Relaxed structures: Zr2PbSi

In Zr2PbSi, every Zr atom was replaced by Sc, Ti, Hf or Ta. Each began in the structure of Zr2PbSi, and the atoms and the lattice relaxed within its symmetry.

Zr2PbSi (Pmn21), relaxed in PBE (VASP):
{"group": "Pmn2_1", "cell": {"a": 3.963, "b": 7.571, "c": 5.746}, "sites": [["Pb", "2a", 0, 0.1913, 0.8477], ["Si", "2a", 0, 0.6824, 0.6727], ["Zr", "2a", 0, 0.1079, 0.3568], ["Zr", "2a", 0, 0.5582, 0.1228]]}

Ti2PbSi (Pmn21), unstable to distortion according to a learned potential, relaxed in PBE (VASP):
{"group": "Pmn2_1", "cell": {"a": 3.758, "b": 7.299, "c": 5.515}, "sites": [["Pb", "2a", 0, 0.184, 0.8407], ["Si", "2a", 0, 0.6751, 0.6822], ["Ti", "2a", 0, 0.1203, 0.3517], ["Ti", "2a", 0, 0.554, 0.1254]]}

Ti2PbSi (Pmn21), held on the lattice of Zr2PbSi, relaxed in PBE (VASP):
{"group": "Pmn2_1", "cell": {"a": 3.99, "b": 7.514, "c": 5.737}, "sites": [["Pb", "2a", 0, 0.179, 0.8364], ["Si", "2a", 0, 0.6686, 0.6894], ["Ti", "2a", 0, 0.1341, 0.3427], ["Ti", "2a", 0, 0.5487, 0.1315]]}
